Tetragonal Ru3PtGeSi3 from first principles

The starting structure is that of RuSi (Pm-3m), with 1/4 of the Si replaced by Ge and 1/4 of the Ru replaced by Pt in one ordered arrangement.

Our DFT code relaxed the cell in r2SCAN, with our DFT code's soft PAW datasets, plane waves to 500 eV, Gaussian smearing of 0.1 eV. A copy was also relaxed with the hybrid HSE06 (our DFT code), PBEsol (our DFT code) and the machine-learned potential PET-MAD-S 1.6.

Computing times, on virtual CPUs of a shared Intel Xeon server
Method | k-points | One run
r2SCAN (our DFT code) | 12×12×3 | 90 s on 1 CPU
r2SCAN (VASP) | 12×12×3 | not given
PBEsol (our DFT code) | 12×12×3 | 52 s on 1 CPU
r2SCAN+SOC (our DFT code) | 12×12×3 | 4.7 min on 1 CPU
HSE06 (our DFT code) | 10×10×3 | 1.9 min on 4 CPUs
PET-MAD-S 1.6 | n/a | under 1 s on 1 CPU
PBEsol+DMFT (w2dynamics) | 14×14×4 | not given
One run is the wall time to compute the 8-atom cell from scratch, at fixed geometry with those k-points, plus any analysis of its bands, orbitals and charges, which differs between methods. DMFT's k-points and times are for primitive cells, which can have fewer atoms, and one run covers its bands and all the iterations of its loop.

HSE06 tends to make a metal's bands too wide and its moments too large, so a GGA is often nearer to measurement. The density of states is a broadened average over interpolated bands, and can be 20% or more from the value at the Fermi level itself.

The crystal is tetragonal, P4mm (No. 99), with a = 2.996 Å, c = 11.720 Å. Its sites are Si 1b (1/2, 1/2, 0.1189), 1b (1/2, 1/2, 0.3775), 1b (1/2, 1/2, 0.8759); Ge 1b (1/2, 1/2, 0.6266); Ru 1a (0, 0, 0.0027), 1a (0, 0, 0.4924), 1a (0, 0, 0.7577); Pt 1a (0, 0, 0.2483).

At 0 K, PET-MAD-S 1.6 finds it unstable, with imaginary vibration in a supercell of 32 atoms (down to 38i cm⁻¹).

Property | Method and value
Formation energy (eV/atom) | r2SCAN gives −0.381, HSE06 gives −0.546, PBEsol gives −0.479, PET-MAD-S 1.6 gives −0.418
Volume per atom (Å³) | r2SCAN gives 13.15, HSE06 gives 13.01, PBEsol gives 13.07, PET-MAD-S 1.6 gives 13.19
Bulk modulus (GPa) | PET-MAD-S 1.6 gives 202
Density of states at E_F (states/eV per atom) | r2SCAN gives 0.37, HSE06 gives 0.24, PBEsol gives 0.41

It has no band gap in r2SCAN. It has none in HSE06 either. Dynamical mean-field theory (PBEsol+DMFT in w2dynamics; U = 4.7 eV and J = 0.62 eV on Ru d) describes the paramagnet at 600 K. Such results depend on U and J. The paramagnet is a Fermi liquid. It has a mass enhancement of 1.1 and no large unscreened d moment.